Relaxed structures from a DFT study of Si on O's site in ZrO2 (P21/c)

They can include metastable forms and reference structures, such as a clean host or a free molecule. Learned potentials proposed many of the starting structures, and made any amorphous part.

A periodic cell (O95SiZr48, charge +6), relaxed in r2SCAN:
144
Lattice="-4.2916 10.4506 -5.2504 -4.2916 -10.4506 -5.2504 -6.8758 0 10.5295" pbc="T T T"
Zr -7.806 0.025 -8.903
O -9.265 1.306 -7.923
O -8.774 -1.342 -7.752
O -6.83 1.069 -7.208
O -6.928 -4.363 -7.031
Zr -10.429 -0.232 -6.747
Zr -8.145 -2.863 -6.314
Zr -8.371 2.424 -6.27
O -6.316 3.411 -6.173
O -6.404 -1.728 -6.08
O -4.792 1.526 -5.78
O -4.518 -3.936 -5.348
O -9.77 1.249 -5.325
O -4.488 6.525 -5.334
O -9.199 -1.272 -5.142
O -7.369 1.73 -4.515
O -7.32 6.889 -4.493
O -7.348 -3.485 -4.431
Zr -5.63 -7.623 -4.134
Zr -10.756 -2.377 -4.121
Zr -5.637 -2.395 -4.138
Zr -5.611 2.823 -4.094
Zr -5.681 8.022 -4.138
Zr -8.54 -5.019 -3.729
Zr -3.48 -5.021 -3.74
Zr -8.522 0.194 -3.728
Zr -8.536 5.422 -3.721
Zr -3.363 5.449 -3.697
Zr -3.276 0.14 -3.633
O -6.794 -6.095 -3.453
O -6.799 4.326 -3.484
O -6.78 -0.878 -3.448
O -11.963 -0.839 -3.414
O -4.926 -3.902 -2.752
O -4.888 1.311 -2.818
O -10.11 -3.874 -2.723
O -10.078 1.339 -2.728
O -4.957 6.572 -2.723
O -4.515 -6.577 -2.499
O -4.445 -1.381 -2.515
O -9.618 -1.334 -2.516
O -9.633 3.881 -2.532
O -4.471 3.872 -2.501
O -2.565 -4.481 -1.897
O -7.793 -4.35 -1.812
O -2.562 0.85 -1.774
O -7.715 0.881 -1.848
O -7.779 6.096 -1.824
O -12.928 0.944 -1.687
Zr -6.113 -5.439 -1.512
Zr -11.193 -0.201 -1.539
Zr -6.008 -0.241 -1.53
Zr -6.036 5.018 -1.522
Zr -8.854 2.397 -1.182
Zr -3.791 -2.868 -1.111
Zr -8.947 -2.805 -1.106
Zr -3.785 2.395 -1.095
Zr -8.958 7.631 -1.104
O -7.241 -6.99 -0.796
O -2.061 -1.786 -0.832
O -12.367 -1.722 -0.792
O -7.214 -1.726 -0.818
O -2.02 3.439 -0.814
O -7.171 3.468 -0.842
O -7.241 8.692 -0.791
O -5.372 -3.974 -0.12
O -10.533 -3.923 -0.097
O -10.507 1.297 -0.131
O -5.356 1.258 -0.129
O -10.529 6.53 -0.1
O -5.401 6.484 -0.091
O -9.91 4.071 0.039
O -10.073 -6.479 0.127
O -4.935 -6.518 0.123
O -4.864 -1.302 0.101
O -10.048 -1.245 0.108
O -4.875 3.944 0.116
O -8.19 -3.481 0.807
O -3.013 1.703 0.819
O -8.243 1.781 0.812
O -8.208 7.012 0.84
O -8.282 -8.692 0.867
O -13.35 -3.463 0.863
Zr -11.294 2.892 0.874
Zr -11.606 -2.413 1.094
Zr -6.452 -2.41 1.079
Zr -6.459 2.83 1.106
Zr -6.549 -7.638 1.156
Zr -9.39 -4.977 1.511
Zr -9.309 0.172 1.492
Zr -4.261 0.212 1.519
Zr -9.302 5.509 1.546
O -7.65 -0.863 1.796
O -2.526 -0.895 1.823
O -12.838 -0.818 1.812
O -7.648 4.353 1.828
O -7.699 -6.114 1.862
O -13.003 3.214 1.963
O -10.961 -3.883 2.541
O -5.814 -3.891 2.509
O -5.851 1.339 2.513
O -11.25 1.441 2.456
O -10.968 6.556 2.554
O -10.499 -6.555 2.721
O -10.484 -1.355 2.738
O -5.362 -1.347 2.746
O -10.554 3.919 2.721
O -5.324 3.882 2.745
O -10.456 9.107 2.779
Si -12.562 2.259 3.3
O -8.613 -4.33 3.422
O -8.748 0.861 3.411
O -3.538 0.858 3.459
O -8.629 6.098 3.476
Zr -6.865 -5.371 3.683
Zr -12.006 -0.405 3.744
Zr -6.912 -0.216 3.747
Zr -6.852 5.047 3.733
Zr -12.083 -5.423 3.75
Zr -11.94 5.176 3.835
Zr -9.863 -7.955 4.056
Zr -9.778 -2.884 4.183
Zr -4.703 2.398 4.162
Zr -9.7 2.464 4.17
Zr -9.758 7.647 4.185
O -8.128 -1.71 4.497
O -8.074 3.523 4.468
O -8.112 -6.911 4.561
O -6.308 1.275 5.151
O -11.081 -9.163 5.289
O -10.881 -6.485 5.378
O -5.774 -1.251 5.379
O -10.92 -1.195 5.392
O -10.947 3.992 5.399
O -10.954 9.15 5.406
O -9.181 1.737 6.041
O -8.996 -3.66 6.069
Zr -7.305 -2.425 6.355
Zr -7.344 2.84 6.372
Zr -5.123 0.21 6.801
O -8.539 4.335 7.098
O -8.487 -0.935 7.155
O -6.705 1.356 7.805
Zr -7.719 -0.249 9.039

A periodic cell (O95SiZr48, charge +6), relaxed in r2SCAN:
144
Lattice="-4.2916 10.4506 -5.2504 -4.2916 -10.4506 -5.2504 -6.8758 0 10.5295" pbc="T T T"
Zr -7.701 0.12 -9.099
O -8.934 1.322 -7.871
O -8.747 -1.347 -7.807
O -6.847 -4.163 -7.093
Zr -10.355 -0.199 -6.771
Zr -8.205 -2.796 -6.392
Zr -8.248 2.611 -6.302
O -6.7 -0.606 -6.19
O -6.367 3.34 -6.1
O -4.519 6.467 -5.361
O -4.534 -9.208 -5.348
O -4.529 -3.987 -5.342
O -4.902 1.022 -5.26
O -9.712 1.326 -5.296
O -9.226 -1.231 -5.129
Si -6.333 0.27 -4.882
O -7.299 1.53 -4.568
O -7.282 -3.305 -4.53
O -7.364 6.981 -4.408
Zr -5.613 -7.603 -4.166
Zr -5.64 8.049 -4.161
Zr -5.468 -2.589 -4.076
Zr -10.832 -2.39 -4.149
Zr -5.535 2.973 -4.088
Zr -8.509 -4.964 -3.758
Zr -3.319 -5.062 -3.721
Zr -3.32 0.173 -3.664
Zr -8.571 5.474 -3.691
Zr -3.351 5.496 -3.726
O -6.641 -0.718 -3.64
Zr -8.854 0.214 -3.614
O -6.777 -6.025 -3.492
O -6.834 4.318 -3.46
O -11.94 -0.82 -3.439
O -10.089 -3.854 -2.755
O -4.899 -3.905 -2.698
O -10.224 1.385 -2.682
O -4.976 1.396 -2.743
O -4.964 6.581 -2.727
O -4.529 -6.54 -2.519
O -9.659 -1.315 -2.503
O -4.495 -1.349 -2.519
O -9.63 3.889 -2.521
O -4.45 3.942 -2.512
O -7.75 -4.273 -1.884
O -7.799 0.884 -1.904
O -2.628 -4.421 -1.769
O -2.637 0.861 -1.828
O -7.784 6.1 -1.809
O -13.014 0.839 -1.749
Zr -6.114 -5.402 -1.524
Zr -11.285 -0.202 -1.46
Zr -6.014 -0.156 -1.475
Zr -6.064 5.027 -1.511
Zr -8.947 -2.795 -1.102
Zr -3.784 -2.837 -1.071
Zr -8.952 2.441 -1.092
Zr -3.789 2.426 -1.093
Zr -8.974 7.637 -1.105
O -7.207 -1.701 -0.903
O -7.252 -6.933 -0.814
O -12.404 -1.76 -0.807
O -2.07 -1.754 -0.83
O -7.201 3.485 -0.833
O -2.068 3.51 -0.811
O -7.217 8.71 -0.838
O -5.389 -3.955 -0.103
O -10.519 -3.95 -0.126
O -10.51 1.274 -0.085
O -5.357 1.286 -0.108
O -10.543 6.49 -0.099
O -5.347 6.53 -0.13
O -10.085 -6.488 0.121
O -4.914 -6.481 0.113
O -10.057 -1.263 0.079
O -4.888 -1.252 0.107
O -10.045 3.951 0.106
O -4.883 3.994 0.1
O -8.268 -8.681 0.837
O -13.342 -3.497 0.792
O -8.202 -3.467 0.796
O -8.157 1.758 0.786
O -3.026 1.761 0.814
O -8.225 6.978 0.818
O -13.35 1.673 0.939
Zr -11.584 -2.487 1.031
Zr -6.575 -7.59 1.117
Zr -6.452 -2.4 1.087
Zr -11.622 2.812 1.086
Zr -6.432 2.863 1.105
Zr -9.266 0.216 1.433
Zr -9.389 -5.014 1.52
Zr -4.228 0.228 1.537
Zr -9.384 5.428 1.52
O -7.666 -6.062 1.824
O -7.583 -0.836 1.755
O -2.461 -0.817 1.8
O -12.799 4.323 1.835
O -7.638 4.359 1.796
O -12.777 -0.912 1.87
O -10.963 -3.917 2.522
O -5.83 -3.865 2.528
O -10.95 1.328 2.547
O -5.801 1.37 2.53
O -10.978 6.53 2.53
O -10.31 -1.467 2.634
O -10.501 -6.591 2.745
O -5.31 -1.329 2.739
O -10.472 3.863 2.73
O -5.284 3.929 2.719
O -10.498 9.082 2.73
O -8.681 0.817 3.432
O -3.445 0.924 3.441
O -8.628 6.078 3.437
O -8.644 -4.415 3.465
Zr -11.682 -0.306 3.454
Zr -12.053 -5.437 3.722
Zr -6.895 -0.221 3.734
Zr -12.049 4.993 3.734
Zr -6.867 5.043 3.689
Zr -6.894 -5.452 3.75
Zr -4.703 2.41 4.149
Zr -9.694 2.467 4.114
Zr -9.831 7.577 4.13
Zr -9.845 -8.046 4.177
Zr -9.745 -2.91 4.173
O -8.08 -1.761 4.436
O -8.042 3.462 4.397
O -8.097 -7 4.461
O -6.289 1.27 5.148
O -11.029 -1.366 5.272
O -10.912 9.159 5.343
O -10.903 -6.515 5.39
O -5.759 -1.267 5.364
O -10.922 3.92 5.368
O -9.218 1.753 6.028
O -9.078 -3.492 6.109
Zr -7.305 -2.426 6.357
Zr -7.344 2.824 6.378
Zr -5.131 0.213 6.78
O -8.533 -0.894 7.067
O -8.555 4.336 7.087
O -6.727 1.339 7.773
Zr -7.756 -0.235 8.983

A periodic cell (O47SiZr24, charge +6), relaxed in r2SCAN:
72
Lattice="6.0144 -5.2253 -5.2696 6.0144 5.2253 -5.2696 3.4302 0 10.5104" pbc="T T T"
O 8.557 0.97 -7.164
Zr 10.197 -0.214 -6.825
Zr 7.321 2.427 -6.372
Zr 7.362 -2.791 -6.302
O 9.021 -1.625 -5.957
O 10.885 1.319 -5.382
O 11.396 -1.184 -5.164
O 6.276 -1.216 -5.136
O 6.221 3.983 -5.141
O 8.135 1.682 -4.501
O 8.131 -3.541 -4.41
Zr 9.792 2.872 -4.281
Zr 9.781 -2.363 -4.149
Zr 6.9 0.243 -3.725
Zr 11.851 0.234 -3.666
O 8.507 -1.032 -3.148
O 5.356 1.398 -2.763
O 5.352 -3.863 -2.742
O 10.403 1.392 -2.716
O 10.976 -1.26 -2.568
O 5.794 -1.309 -2.543
O 5.795 3.932 -2.528
O 12.799 0.844 -1.89
O 2.558 0.974 -1.857
O 7.663 0.952 -1.73
O 7.685 -4.285 -1.605
Zr 4.247 -0.119 -1.552
Zr 9.422 -0.021 -1.561
Zr 14.589 -0.102 -1.529
Zr 6.234 -2.79 -1.203
Zr 6.449 2.508 -1.116
O 3.029 -1.651 -0.823
O 8.21 3.979 -0.718
O 10.249 -1.359 -0.064
O 10.094 1.338 -0.087
O 4.971 1.359 -0.134
Si 8.088 -4.863 -0.001
O 5.44 -1.225 0.009
O 7.295 -3.472 0.652
O 12.463 1.729 0.748
O 7.292 1.954 0.803
Zr 9.096 2.841 1.072
Zr 9.09 -2.344 1.293
Zr 6.196 0.302 1.394
Zr 0.875 0.191 1.53
Zr 11.234 0.279 1.522
O 7.891 4.74 1.48
O 7.88 -0.805 1.608
O 12.879 -0.914 1.791
O 2.633 -0.908 1.875
O 5.154 -1.406 2.546
O 4.533 1.387 2.498
O 9.641 1.392 2.505
O 9.658 -3.823 2.594
O 10.16 -1.287 2.745
O 10.045 3.939 2.683
Zr 3.777 -0.287 3.43
O 6.785 0.841 3.383
Zr 8.572 -0.138 3.728
Zr 5.722 2.476 4.078
Zr 5.744 -2.8 4.163
O 7.466 -1.758 4.345
O 7.39 3.499 4.289
O 9.169 1.311 5.132
O 9.226 -3.945 5.168
O 4.66 -1.278 5.251
O 3.652 1.028 5.254
O 6.192 1.826 5.967
Zr 8.132 -2.349 6.319
Zr 8.081 2.831 6.331
Zr 5.241 0.207 6.813
O 6.941 -0.82 7.03

A periodic cell (O47SiZr24, charge +6), relaxed in HSE06:
72
Lattice="6.0144 -5.2253 -5.2696 6.0144 5.2253 -5.2696 3.4302 0 10.5104" pbc="T T T"
O 8.53 0.849 -7.052
Zr 10.21 -0.284 -6.775
Zr 7.299 -2.742 -6.386
Zr 7.362 2.407 -6.409
O 9.097 -1.849 -5.984
O 11.484 -1.275 -5.196
O 6.288 -1.214 -5.186
O 10.757 1.214 -5.202
O 6.191 3.942 -5.193
O 7.997 1.865 -4.377
Zr 10.111 -2.461 -4.241
Zr 9.705 2.873 -4.071
O 7.98 -3.297 -3.902
Zr 6.795 0.397 -3.838
Zr 12.087 0.165 -3.676
O 8.586 -0.888 -3.498
Si 7.674 -2.079 -2.889
O 6.126 -1.536 -2.664
O 5.32 1.298 -2.744
O 10.471 1.332 -2.674
O 10.946 -1.335 -2.574
O 5.824 3.825 -2.562
O 5.603 -4.016 -2.482
O 12.878 0.918 -1.883
O 7.673 0.789 -1.816
Zr 14.551 -0.239 -1.559
O 2.459 0.849 -1.647
Zr 4.133 -0.134 -1.483
Zr 9.484 -0.081 -1.53
O 8.162 -2.259 -1.356
Zr 6.592 2.393 -1.129
Zr 6.133 -2.848 -0.782
O 8.264 3.569 -0.825
O 3.079 -1.751 -0.743
O 4.976 1.282 -0.106
O 10.126 1.27 -0.101
O 10.36 -1.298 0.048
O 5.333 -1.257 0.128
O 7.272 -3.618 0.663
O 7.282 1.745 0.778
O 12.467 1.679 0.8
Zr 9.019 -2.518 1.116
Zr 8.991 2.834 1.107
Zr 0.771 0.025 1.492
Zr 6.159 0.218 1.532
Zr 11.203 0.193 1.528
O 7.799 -0.971 1.709
O 12.918 -0.899 1.865
O 7.784 4.306 1.862
O 2.583 -0.709 1.951
O 9.673 -3.891 2.511
O 4.538 1.321 2.521
O 9.66 1.323 2.488
O 10.116 -1.38 2.705
O 10.132 3.875 2.727
O 4.975 -1.379 2.754
O 6.836 0.857 3.416
Zr 8.559 -0.194 3.679
Zr 3.611 -0.285 3.789
Zr 5.679 -2.858 4.177
Zr 5.626 2.387 4.158
O 7.394 -1.737 4.464
O 7.268 3.536 4.483
O 9.171 1.312 5.088
O 9.293 -3.944 5.191
O 4.061 1.211 5.159
O 4.618 -1.298 5.392
O 6.33 1.723 6.089
Zr 8.081 -2.41 6.26
Zr 8.019 2.813 6.335
Zr 5.226 0.167 6.817
O 7.035 -0.873 7.16

A periodic cell (O47SiZr24, charge +5, net moment 1 μB), relaxed in HSE06:
72
Lattice="6.0144 -5.2253 -5.2696 6.0144 5.2253 -5.2696 3.4302 0 10.5104" pbc="T T T"
O 8.495 0.83 -7.05
Zr 10.184 -0.289 -6.787
Zr 7.353 2.399 -6.398
O 9.08 -1.848 -5.985
O 11.477 -1.281 -5.192
O 6.274 -1.227 -5.185
O 10.751 1.177 -5.227
O 6.21 3.955 -5.161
O 8.028 1.821 -4.404
Zr 10.1 -2.452 -4.242
Zr 9.724 2.867 -4.082
O 8.008 -3.289 -3.901
Zr 6.827 0.358 -3.825
Zr 12.09 0.165 -3.68
O 8.592 -0.946 -3.453
Si 7.721 -2.155 -2.749
O 5.341 1.296 -2.744
O 10.495 1.337 -2.693
O 5.361 -3.986 -2.603
O 6.156 -1.54 -2.634
O 10.966 -1.334 -2.563
O 5.819 3.853 -2.539
O 7.706 0.85 -1.855
O 12.893 0.93 -1.891
O 2.471 0.853 -1.667
Zr 14.563 -0.236 -1.556
Zr 4.143 -0.154 -1.483
Zr 9.484 -0.097 -1.514
O 8.242 -1.951 -1.184
Zr 6.585 2.389 -1.132
Zr 6.13 -2.917 -0.842
O 3.081 -1.762 -0.757
O 8.245 3.575 -0.814
O 4.966 1.275 -0.111
O 10.115 1.281 -0.105
O 5.349 -1.273 0.115
O 10.43 -1.282 0.077
O 7.285 -3.657 0.617
O 7.284 1.724 0.765
O 12.454 1.676 0.789
Zr 9.004 -2.491 1.07
Zr 8.987 2.833 1.107
Zr 0.766 0.079 1.536
Zr 6.142 0.205 1.52
Zr 11.197 0.196 1.526
O 7.783 -0.981 1.728
O 12.885 -0.942 1.867
O 2.577 -0.741 1.923
O 7.78 4.291 1.874
O 9.673 -3.887 2.481
O 4.528 1.332 2.513
O 9.644 1.328 2.488
O 10.096 -1.376 2.707
O 10.135 3.878 2.735
O 4.957 -1.362 2.754
O 6.836 0.863 3.402
Zr 8.549 -0.208 3.692
Zr 3.56 -0.268 3.775
Zr 10.723 -2.742 4.111
Zr 5.678 -2.846 4.173
Zr 5.644 2.384 4.152
O 7.382 -1.736 4.472
O 7.298 3.531 4.485
O 4.067 1.235 5.133
O 9.181 1.3 5.1
O 9.309 -3.941 5.178
O 4.596 -1.282 5.392
O 6.362 1.698 6.069
Zr 8.094 -2.437 6.297
Zr 8.044 2.812 6.339
Zr 5.228 0.177 6.808
O 7.042 -0.885 7.161

A periodic cell (O47SiZr24, charge +4), relaxed in HSE06:
72
Lattice="6.0144 -5.2253 -5.2696 6.0144 5.2253 -5.2696 3.4302 0 10.5104" pbc="T T T"
O 8.511 0.862 -7.104
Zr 10.216 -0.221 -6.853
Zr 7.337 2.374 -6.363
O 9.071 -1.78 -6.085
O 11.479 -1.205 -5.261
O 10.822 1.272 -5.343
O 6.206 3.916 -5.161
O 6.264 -1.287 -5.15
O 7.999 1.806 -4.386
Zr 9.999 -2.223 -4.307
Zr 9.73 2.819 -4.132
O 8.074 -3.303 -3.946
Zr 6.918 0.177 -3.736
Zr 12.13 0.237 -3.747
O 8.775 -0.719 -3.584
O 5.431 -3.93 -2.663
O 5.346 1.328 -2.721
O 10.523 1.351 -2.726
O 11.066 -1.319 -2.597
O 5.828 3.867 -2.556
O 5.764 -1.352 -2.516
Si 8.509 -3.424 -2.332
O 12.898 0.918 -1.901
O 7.653 0.743 -1.761
O 2.458 0.873 -1.72
Zr 9.47 -0.153 -1.638
Zr 14.559 -0.241 -1.553
Zr 4.178 -0.179 -1.525
O 8.31 -2.098 -1.355
Zr 6.503 2.336 -1.127
Zr 6.18 -2.762 -1.018
O 3.05 -1.759 -0.776
O 8.224 3.43 -0.824
O 10.112 1.234 -0.126
O 4.9 1.291 -0.062
O 10.407 -1.322 0.048
O 5.34 -1.271 0.112
O 7.244 -3.485 0.64
O 7.21 1.748 0.81
O 12.465 1.666 0.778
Zr 8.996 -2.506 1.095
Zr 8.957 2.78 1.131
Zr 0.807 0.053 1.511
Zr 6.124 0.175 1.499
Zr 11.191 0.198 1.5
O 7.782 -0.91 1.664
O 12.913 -0.912 1.803
O 7.825 4.363 1.791
O 2.602 -0.825 1.899
O 9.631 -3.87 2.514
O 9.614 1.308 2.499
O 10.062 -1.364 2.724
O 4.157 1.52 2.652
O 4.968 -1.349 2.75
O 10.098 3.858 2.758
O 6.688 0.841 3.382
Zr 8.512 -0.202 3.713
Zr 3.502 -0.438 3.85
Zr 10.716 -2.769 4.113
Zr 5.689 -2.876 4.184
Zr 5.636 2.421 4.211
O 7.326 3.481 4.446
O 7.379 -1.729 4.458
O 9.169 1.229 5.12
O 9.323 -3.98 5.171
O 4.03 1.171 5.184
O 4.564 -1.361 5.429
O 6.337 1.728 6.081
Zr 8.112 -2.389 6.354
Zr 8.082 2.771 6.355
Zr 5.186 0.169 6.824
O 6.902 -0.885 7.1

A periodic cell (O47SiZr24, charge +3, net moment 1 μB), relaxed in HSE06:
72
Lattice="6.0144 -5.2253 -5.2696 6.0144 5.2253 -5.2696 3.4302 0 10.5104" pbc="T T T"
O 8.503 0.917 -7.11
Zr 10.15 -0.119 -6.827
Zr 7.368 -2.784 -6.412
Zr 7.31 2.425 -6.36
O 9.165 -1.721 -6.084
O 10.792 1.325 -5.346
O 6.277 -1.261 -5.171
O 11.61 -1.221 -5.243
O 6.217 3.967 -5.144
O 8.13 -3.437 -4.433
O 8.045 1.79 -4.429
Zr 9.835 -2.366 -4.188
Zr 9.793 2.828 -4.166
Zr 6.923 0.203 -3.771
Zr 12.073 0.312 -3.702
O 8.685 -0.828 -3.505
O 5.348 1.408 -2.775
O 5.537 -3.871 -2.738
O 10.48 1.37 -2.711
O 10.985 -1.335 -2.591
O 5.784 -1.317 -2.531
O 6.078 4.047 -2.339
O 7.67 0.798 -1.816
O 2.511 0.908 -1.849
O 12.824 0.867 -1.821
Zr 4.185 -0.246 -1.562
Zr 9.43 -0.236 -1.565
Zr 14.556 -0.186 -1.588
Zr 6.44 2.167 -1.121
Si 6.925 4.832 -1.053
Zr 6.426 -2.769 -1.027
O 8.264 -1.877 -0.932
O 3.009 -1.699 -0.783
O 8.096 3.647 -0.834
O 4.911 1.241 -0.127
O 10.063 1.283 -0.116
O 5.38 -1.275 0.074
O 10.558 -1.251 0.056
O 7.269 1.732 0.754
O 12.435 1.722 0.792
O 7.168 -3.317 0.903
Zr 8.988 -2.397 1.06
Zr 8.982 2.835 1.129
Zr 0.948 0.235 1.365
Zr 6.122 0.196 1.497
Zr 11.196 0.233 1.473
O 7.858 -0.816 1.748
O 2.679 -0.777 1.845
O 13.037 -0.844 1.802
O 7.802 4.404 1.763
O 9.645 -3.858 2.463
O 4.502 1.35 2.489
O 9.643 1.373 2.486
O 5.031 -1.354 2.707
O 10.153 -1.322 2.705
O 10.103 3.9 2.721
O 6.795 0.857 3.406
Zr 3.642 -0.181 3.652
Zr 8.543 -0.212 3.696
Zr 5.64 2.426 4.104
Zr 5.656 -2.844 4.182
O 7.376 -1.73 4.437
O 7.373 3.468 4.377
O 9.254 -3.927 5.073
O 4.062 1.264 5.103
O 9.193 1.266 5.106
O 4.494 -1.288 5.328
O 6.357 1.752 6.018
Zr 8.137 -2.376 6.33
Zr 8.042 2.791 6.263
Zr 5.185 0.22 6.769
O 6.897 -0.884 7.055

A periodic cell (O47SiZr24, charge +2), relaxed in HSE06:
72
Lattice="6.0144 -5.2253 -5.2696 6.0144 5.2253 -5.2696 3.4302 0 10.5104" pbc="T T T"
O 8.544 0.906 -7.105
Zr 10.221 -0.168 -6.751
Zr 7.351 -2.791 -6.414
Zr 7.337 2.402 -6.368
O 9.071 -1.709 -6.081
O 10.747 1.344 -5.344
O 6.261 -1.26 -5.153
O 6.218 3.95 -5.153
O 11.344 -1.354 -5.124
O 8.107 -3.463 -4.47
O 8.041 1.787 -4.436
Zr 9.799 -2.355 -4.154
Zr 9.809 2.809 -4.158
Zr 12.067 0.239 -3.812
Zr 6.908 0.229 -3.744
O 8.639 -0.828 -3.465
O 5.342 1.449 -2.758
O 5.562 -3.871 -2.73
O 10.481 1.345 -2.731
O 5.78 -1.303 -2.52
O 10.954 -1.332 -2.536
O 6.097 4.078 -2.296
O 12.826 0.846 -1.873
O 2.505 0.899 -1.859
O 7.664 0.871 -1.806
Zr 4.189 -0.239 -1.553
Zr 14.545 -0.194 -1.605
Zr 9.416 -0.209 -1.549
Si 7.076 5.033 -1.199
Zr 6.415 2.255 -1.073
Zr 6.42 -2.763 -1.018
O 8.252 -1.84 -0.907
O 3.015 -1.701 -0.799
O 8.1 3.725 -0.813
O 4.913 1.217 -0.125
O 10.08 1.29 -0.121
O 5.381 -1.279 0.078
O 10.559 -1.25 0.086
O 7.282 1.748 0.755
O 12.455 1.698 0.772
O 7.161 -3.317 0.902
Zr 8.976 -2.393 1.062
Zr 9.014 2.838 1.113
Zr 0.977 0.22 1.353
Zr 6.127 0.206 1.481
Zr 11.237 0.221 1.504
O 7.857 -0.807 1.748
O 13.063 -0.864 1.835
O 2.717 -0.799 1.8
O 7.796 4.365 1.757
O 9.639 -3.87 2.446
O 4.515 1.346 2.481
O 9.666 1.366 2.485
O 5.064 -1.378 2.687
O 10.133 -1.326 2.713
O 10.108 3.892 2.707
O 6.793 0.861 3.405
Zr 3.678 -0.191 3.629
Zr 8.538 -0.214 3.702
Zr 5.681 -2.882 4.145
Zr 5.627 2.435 4.109
O 7.385 -1.746 4.424
O 7.357 3.479 4.385
O 9.228 -3.941 5.067
O 4.061 1.263 5.094
O 9.191 1.261 5.106
O 4.525 -1.291 5.317
O 6.36 1.748 6.016
Zr 8.148 -2.387 6.335
Zr 8.046 2.797 6.258
Zr 5.193 0.218 6.761
O 6.908 -0.885 7.044

A periodic cell (O47SiZr24, charge +1, net moment 1 μB), relaxed in HSE06:
72
Lattice="6.0144 -5.2253 -5.2696 6.0144 5.2253 -5.2696 3.4302 0 10.5104" pbc="T T T"
O 8.542 0.896 -7.095
Zr 10.261 -0.162 -6.753
Zr 7.355 -2.789 -6.406
Zr 7.34 2.401 -6.367
O 9.075 -1.712 -6.091
O 10.749 1.344 -5.348
O 6.256 -1.254 -5.16
O 11.331 -1.347 -5.122
O 6.223 3.954 -5.139
O 8.085 -3.436 -4.45
O 8.035 1.8 -4.417
Zr 9.802 -2.356 -4.155
Zr 9.812 2.826 -4.146
Zr 12.089 0.238 -3.831
Zr 6.909 0.224 -3.745
O 8.644 -0.821 -3.476
O 5.439 -3.84 -2.77
O 5.34 1.441 -2.762
O 10.469 1.334 -2.736
O 5.782 -1.303 -2.529
O 10.959 -1.327 -2.535
O 6.108 4.069 -2.28
O 12.828 0.843 -1.874
O 7.635 0.814 -1.791
O 2.502 0.897 -1.848
Zr 9.416 -0.213 -1.552
Zr 14.556 -0.191 -1.6
Zr 4.194 -0.24 -1.547
Si 7.188 5.035 -1.152
Zr 6.416 -2.788 -1.053
Zr 6.423 2.254 -1.079
O 8.261 -1.87 -0.926
O 8.111 3.549 -0.862
O 3.019 -1.707 -0.802
O 4.895 1.214 -0.119
O 10.071 1.287 -0.131
O 5.375 -1.276 0.068
O 10.56 -1.24 0.084
O 7.257 1.741 0.782
O 12.431 1.711 0.766
O 7.136 -3.282 0.913
Zr 8.966 -2.396 1.053
Zr 8.996 2.829 1.091
Zr 0.958 0.237 1.397
Zr 6.106 0.194 1.486
Zr 11.241 0.224 1.508
O 7.866 -0.79 1.733
O 13.064 -0.861 1.831
O 2.729 -0.758 1.795
O 7.804 4.358 1.755
O 9.633 -3.873 2.446
O 4.537 1.373 2.481
O 9.668 1.362 2.482
O 5.067 -1.406 2.677
O 10.132 -1.335 2.71
O 10.113 3.891 2.716
O 6.795 0.853 3.417
Zr 8.539 -0.214 3.693
Zr 3.673 -0.143 3.659
Zr 5.662 -2.88 4.124
Zr 5.646 2.445 4.111
O 7.379 -1.748 4.402
O 7.374 3.481 4.387
O 9.221 -3.936 5.065
O 4.101 1.302 5.113
O 9.195 1.261 5.103
O 4.524 -1.273 5.334
O 6.382 1.754 6.026
Zr 8.129 -2.382 6.325
Zr 8.064 2.805 6.271
Zr 5.193 0.223 6.761
O 6.905 -0.877 7.045

A periodic cell (O47SiZr24), relaxed in HSE06:
72
Lattice="6.0144 -5.2253 -5.2696 6.0144 5.2253 -5.2696 3.4302 0 10.5104" pbc="T T T"
O 8.557 0.885 -7.096
Zr 10.354 -0.186 -6.827
Zr 7.367 -2.808 -6.379
Zr 7.367 2.387 -6.375
Si 13.309 -0.012 -6.276
O 9.082 -1.728 -6.089
O 10.764 1.334 -5.342
O 6.256 -1.26 -5.161
O 11.366 -1.333 -5.169
O 6.263 3.966 -5.183
O 8.077 -3.463 -4.409
O 8.045 1.79 -4.409
Zr 9.808 -2.357 -4.181
Zr 9.818 2.827 -4.151
Zr 12.108 0.259 -3.798
Zr 6.913 0.201 -3.748
O 8.645 -0.847 -3.453
O 5.338 -3.858 -2.82
O 5.318 1.275 -2.775
O 10.466 1.342 -2.727
O 5.785 3.741 -2.602
O 5.806 -1.366 -2.528
O 10.966 -1.327 -2.544
O 7.648 0.845 -1.801
O 12.826 0.811 -1.826
O 2.509 0.88 -1.836
Zr 4.225 -0.255 -1.56
Zr 14.588 -0.205 -1.583
Zr 9.408 -0.218 -1.544
Zr 6.387 2.292 -1.152
Zr 6.414 -2.824 -1.01
O 8.237 -1.845 -0.871
O 8.05 3.641 -0.923
O 3.04 -1.727 -0.798
O 4.899 1.233 -0.138
O 10.047 1.306 -0.144
O 5.384 -1.256 0.058
O 10.548 -1.231 0.081
O 7.255 1.781 0.749
O 12.394 1.743 0.757
O 7.048 -3.158 1.08
Zr 8.942 -2.395 1.075
Zr 8.999 2.83 1.086
Zr 0.922 0.181 1.488
Zr 6.133 0.225 1.461
Zr 11.24 0.224 1.513
O 7.902 -0.726 1.718
O 12.957 -0.86 1.776
O 2.72 -0.769 1.823
O 7.81 4.348 1.778
O 9.637 -3.885 2.448
O 4.545 1.37 2.477
O 9.656 1.375 2.487
O 5.076 -1.388 2.665
O 10.112 -1.353 2.724
O 10.131 3.881 2.696
O 6.798 0.865 3.411
Zr 8.548 -0.205 3.697
Zr 3.714 -0.126 3.669
Zr 5.67 -2.884 4.108
Zr 5.676 2.468 4.137
O 7.378 -1.743 4.378
O 7.401 3.481 4.411
O 9.216 -3.941 5.075
O 4.155 1.322 5.121
O 9.214 1.261 5.105
O 4.511 -1.26 5.315
O 6.41 1.749 6.05
Zr 8.126 -2.399 6.317
Zr 8.118 2.818 6.32
Zr 5.218 0.238 6.768
O 6.906 -0.896 7.047
